Relaxed structures: CdAs2

Hydrostatic pressure was applied to CdAs2. The atoms and the lattice relaxed at each pressure.

CdAs2 (I4122), relaxed in r2SCAN+D4 (VASP):
{"group": "I4_122", "cell": {"a": 7.989, "c": 4.701}, "sites": [["As", "8f", 0.0606, 0.25, 0.625], ["Cd", "4a", 0, 0, 0]]}

CdAs2 (I4122), relaxed in PBE (CP2K):
{"group": "I4_122", "cell": {"a": 8.169, "c": 4.786}, "sites": [["As", "8f", 0.0616, 0.25, 0.625], ["Cd", "4a", 0, 0, 0]]}

CdAs2 (I4122), at 0.5 GPa, relaxed in PBEsol (VASP):
{"group": "I4_122", "cell": {"a": 7.918, "c": 4.668}, "sites": [["As", "8f", 0.0574, 0.25, 0.625], ["Cd", "4a", 0, 0, 0]]}

CdAs2 (I4122), at 0.5 GPa, relaxed in PBE (CP2K):
{"group": "I4_122", "cell": {"a": 8.12, "c": 4.777}, "sites": [["As", "8f", 0.0606, 0.25, 0.625], ["Cd", "4a", 0, 0, 0]]}

CdAs2 (I4122), at 1 GPa, relaxed in PBEsol (VASP):
{"group": "I4_122", "cell": {"a": 7.882, "c": 4.662}, "sites": [["As", "8f", 0.0566, 0.25, 0.625], ["Cd", "4a", 0, 0, 0]]}

CdAs2 (I4122), at 1 GPa, relaxed in PBE (CP2K):
{"group": "I4_122", "cell": {"a": 8.076, "c": 4.768}, "sites": [["As", "8f", 0.0596, 0.25, 0.625], ["Cd", "4a", 0, 0, 0]]}

CdAs2 (I4122), at 1.5 GPa, relaxed in PBEsol (VASP):
{"group": "I4_122", "cell": {"a": 7.847, "c": 4.657}, "sites": [["As", "8f", 0.0558, 0.25, 0.625], ["Cd", "4a", 0, 0, 0]]}

CdAs2 (I4122), at 1.5 GPa, relaxed in r2SCAN+D4 (VASP):
{"group": "I4_122", "cell": {"a": 7.889, "c": 4.678}, "sites": [["As", "8f", 0.0585, 0.25, 0.625], ["Cd", "4a", 0, 0, 0]]}

CdAs2 (I4122), at 1.5 GPa, relaxed in PBE (CP2K):
{"group": "I4_122", "cell": {"a": 8.034, "c": 4.76}, "sites": [["As", "8f", 0.0587, 0.25, 0.625], ["Cd", "4a", 0, 0, 0]]}
